Relaxed structures: WSSe

Biaxial strain was applied to WSSe in the (0001) plane. Positive strain is tensile. The atoms and the rest of the lattice relaxed, so that the only stress is the imposed one.

WSSe (P3m1), relaxed in HSE06+D3 (VASP):
{"group": "P3m1", "cell": {"a": 3.204, "c": 19.342}, "sites": [["S", "1a", 0, 0, 0.0875], ["S", "1a", 0, 0, 0.9287], ["S", "1b", "1/3", "2/3", 0.594], ["Se", "1b", "1/3", "2/3", 0.7605], ["Se", "1c", "2/3", "1/3", 0.2527], ["Se", "1c", "2/3", "1/3", 0.427], ["W", "1a", 0, 0, 0.3398], ["W", "1b", "1/3", "2/3", 0.0081], ["W", "1c", "2/3", "1/3", 0.6729]]}

WSSe (P3m1), relaxed in rev-vdW-DF2 (VASP):
{"group": "P3m1", "cell": {"a": 3.237, "c": 19.108}, "sites": [["S", "1a", 0, 0, 0.0895], ["S", "1a", 0, 0, 0.9268], ["S", "1b", "1/3", "2/3", 0.5922], ["Se", "1b", "1/3", "2/3", 0.7629], ["Se", "1c", "2/3", "1/3", 0.2501], ["Se", "1c", "2/3", "1/3", 0.4292], ["W", "1a", 0, 0, 0.3396], ["W", "1b", "1/3", "2/3", 0.0081], ["W", "1c", "2/3", "1/3", 0.6729]]}

WSSe (P3m1), relaxed in r2SCAN+D3(BJ) (VASP):
{"group": "P3m1", "cell": {"a": 3.234, "c": 19.102}, "sites": [["S", "1a", 0, 0, 0.0886], ["S", "1a", 0, 0, 0.9274], ["S", "1b", "1/3", "2/3", 0.5929], ["Se", "1b", "1/3", "2/3", 0.7618], ["Se", "1c", "2/3", "1/3", 0.2515], ["Se", "1c", "2/3", "1/3", 0.4283], ["W", "1a", 0, 0, 0.3399], ["W", "1b", "1/3", "2/3", 0.008], ["W", "1c", "2/3", "1/3", 0.6729]]}

WSSe (P3m1), -0.75% biaxial strain in the (0001) plane, relaxed in HSE06+D3 (VASP):
{"group": "P3m1", "cell": {"a": 3.18, "c": 19.417}, "sites": [["S", "1a", 0, 0, 0.0877], ["S", "1a", 0, 0, 0.9286], ["S", "1b", "1/3", "2/3", 0.5939], ["Se", "1b", "1/3", "2/3", 0.7606], ["Se", "1c", "2/3", "1/3", 0.2525], ["Se", "1c", "2/3", "1/3", 0.4271], ["W", "1a", 0, 0, 0.3398], ["W", "1b", "1/3", "2/3", 0.0081], ["W", "1c", "2/3", "1/3", 0.6729]]}

WSSe (P3m1), -0.75% biaxial strain in the (0001) plane, relaxed in rev-vdW-DF2 (VASP):
{"group": "P3m1", "cell": {"a": 3.213, "c": 19.195}, "sites": [["S", "1a", 0, 0, 0.0895], ["S", "1a", 0, 0, 0.9267], ["S", "1b", "1/3", "2/3", 0.5921], ["Se", "1b", "1/3", "2/3", 0.763], ["Se", "1c", "2/3", "1/3", 0.25], ["Se", "1c", "2/3", "1/3", 0.4293], ["W", "1a", 0, 0, 0.3397], ["W", "1b", "1/3", "2/3", 0.0081], ["W", "1c", "2/3", "1/3", 0.6729]]}

WSSe (P3m1), -0.75% biaxial strain in the (0001) plane, relaxed in r2SCAN+D3(BJ) (VASP):
{"group": "P3m1", "cell": {"a": 3.21, "c": 19.178}, "sites": [["S", "1a", 0, 0, 0.0886], ["S", "1a", 0, 0, 0.9273], ["S", "1b", "1/3", "2/3", 0.5928], ["Se", "1b", "1/3", "2/3", 0.7619], ["Se", "1c", "2/3", "1/3", 0.2514], ["Se", "1c", "2/3", "1/3", 0.4285], ["W", "1a", 0, 0, 0.3399], ["W", "1b", "1/3", "2/3", 0.008], ["W", "1c", "2/3", "1/3", 0.6729]]}

WSSe (P3m1), +0.75% biaxial strain in the (0001) plane, relaxed in HSE06+D3 (VASP):
{"group": "P3m1", "cell": {"a": 3.228, "c": 19.273}, "sites": [["S", "1a", 0, 0, 0.0874], ["S", "1a", 0, 0, 0.9289], ["S", "1b", "1/3", "2/3", 0.5941], ["Se", "1b", "1/3", "2/3", 0.7603], ["Se", "1c", "2/3", "1/3", 0.2528], ["Se", "1c", "2/3", "1/3", 0.4268], ["W", "1a", 0, 0, 0.3398], ["W", "1b", "1/3", "2/3", 0.0082], ["W", "1c", "2/3", "1/3", 0.6728]]}

WSSe (P3m1), +0.75% biaxial strain in the (0001) plane, relaxed in rev-vdW-DF2 (VASP):
{"group": "P3m1", "cell": {"a": 3.261, "c": 19.019}, "sites": [["S", "1a", 0, 0, 0.0894], ["S", "1a", 0, 0, 0.9268], ["S", "1b", "1/3", "2/3", 0.5922], ["Se", "1b", "1/3", "2/3", 0.7628], ["Se", "1c", "2/3", "1/3", 0.2502], ["Se", "1c", "2/3", "1/3", 0.4291], ["W", "1a", 0, 0, 0.3396], ["W", "1b", "1/3", "2/3", 0.0081], ["W", "1c", "2/3", "1/3", 0.6729]]}

WSSe (P3m1), +0.75% biaxial strain in the (0001) plane, relaxed in r2SCAN+D3(BJ) (VASP):
{"group": "P3m1", "cell": {"a": 3.258, "c": 19.028}, "sites": [["S", "1a", 0, 0, 0.0885], ["S", "1a", 0, 0, 0.9275], ["S", "1b", "1/3", "2/3", 0.593], ["Se", "1b", "1/3", "2/3", 0.7616], ["Se", "1c", "2/3", "1/3", 0.2516], ["Se", "1c", "2/3", "1/3", 0.4282], ["W", "1a", 0, 0, 0.3399], ["W", "1b", "1/3", "2/3", 0.008], ["W", "1c", "2/3", "1/3", 0.6729]]}

WSSe (P3m1), +1.5% biaxial strain in the (0001) plane, relaxed in HSE06+D3 (VASP):
{"group": "P3m1", "cell": {"a": 3.252, "c": 19.197}, "sites": [["S", "1a", 0, 0, 0.0874], ["S", "1a", 0, 0, 0.929], ["S", "1b", "1/3", "2/3", 0.5942], ["Se", "1b", "1/3", "2/3", 0.7602], ["Se", "1c", "2/3", "1/3", 0.2529], ["Se", "1c", "2/3", "1/3", 0.4267], ["W", "1a", 0, 0, 0.3398], ["W", "1b", "1/3", "2/3", 0.0082], ["W", "1c", "2/3", "1/3", 0.6728]]}

WSSe (P3m1), +1.5% biaxial strain in the (0001) plane, relaxed in rev-vdW-DF2 (VASP):
{"group": "P3m1", "cell": {"a": 3.285, "c": 18.933}, "sites": [["S", "1a", 0, 0, 0.0894], ["S", "1a", 0, 0, 0.9269], ["S", "1b", "1/3", "2/3", 0.5923], ["Se", "1b", "1/3", "2/3", 0.7627], ["Se", "1c", "2/3", "1/3", 0.2503], ["Se", "1c", "2/3", "1/3", 0.429], ["W", "1a", 0, 0, 0.3396], ["W", "1b", "1/3", "2/3", 0.0082], ["W", "1c", "2/3", "1/3", 0.6728]]}

WSSe (P3m1), +1.5% biaxial strain in the (0001) plane, relaxed in r2SCAN+D3(BJ) (VASP):
{"group": "P3m1", "cell": {"a": 3.283, "c": 18.949}, "sites": [["S", "1a", 0, 0, 0.0885], ["S", "1a", 0, 0, 0.9276], ["S", "1b", "1/3", "2/3", 0.5931], ["Se", "1b", "1/3", "2/3", 0.7615], ["Se", "1c", "2/3", "1/3", 0.2517], ["Se", "1c", "2/3", "1/3", 0.4281], ["W", "1a", 0, 0, 0.3399], ["W", "1b", "1/3", "2/3", 0.008], ["W", "1c", "2/3", "1/3", 0.6728]]}

WSSe (P3m1), +1.5% biaxial strain in the (0001) plane, other dimensions held, relaxed in HSE06+D3 (VASP):
{"group": "P3m1", "cell": {"a": 3.252, "c": 19.315}, "sites": [["S", "1a", 0, 0, 0.0869], ["S", "1a", 0, 0, 0.9295], ["S", "1b", "1/3", "2/3", 0.5947], ["Se", "1b", "1/3", "2/3", 0.7597], ["Se", "1c", "2/3", "1/3", 0.2534], ["Se", "1c", "2/3", "1/3", 0.4262], ["W", "1a", 0, 0, 0.3398], ["W", "1b", "1/3", "2/3", 0.0082], ["W", "1c", "2/3", "1/3", 0.6728]]}

WSSe (P3m1), +1.5% biaxial strain in the (0001) plane, other dimensions held, relaxed in rev-vdW-DF2 (VASP):
{"group": "P3m1", "cell": {"a": 3.285, "c": 19.107}, "sites": [["S", "1a", 0, 0, 0.0888], ["S", "1a", 0, 0, 0.9276], ["S", "1b", "1/3", "2/3", 0.5929], ["Se", "1b", "1/3", "2/3", 0.762], ["Se", "1c", "2/3", "1/3", 0.251], ["Se", "1c", "2/3", "1/3", 0.4283], ["W", "1a", 0, 0, 0.3396], ["W", "1b", "1/3", "2/3", 0.0082], ["W", "1c", "2/3", "1/3", 0.6728]]}

WSSe (P3m1), +1.5% biaxial strain in the (0001) plane, other dimensions held, relaxed in r2SCAN+D3(BJ) (VASP):
{"group": "P3m1", "cell": {"a": 3.283, "c": 19.104}, "sites": [["S", "1a", 0, 0, 0.0879], ["S", "1a", 0, 0, 0.9282], ["S", "1b", "1/3", "2/3", 0.5937], ["Se", "1b", "1/3", "2/3", 0.7609], ["Se", "1c", "2/3", "1/3", 0.2524], ["Se", "1c", "2/3", "1/3", 0.4274], ["W", "1a", 0, 0, 0.3399], ["W", "1b", "1/3", "2/3", 0.008], ["W", "1c", "2/3", "1/3", 0.6729]]}
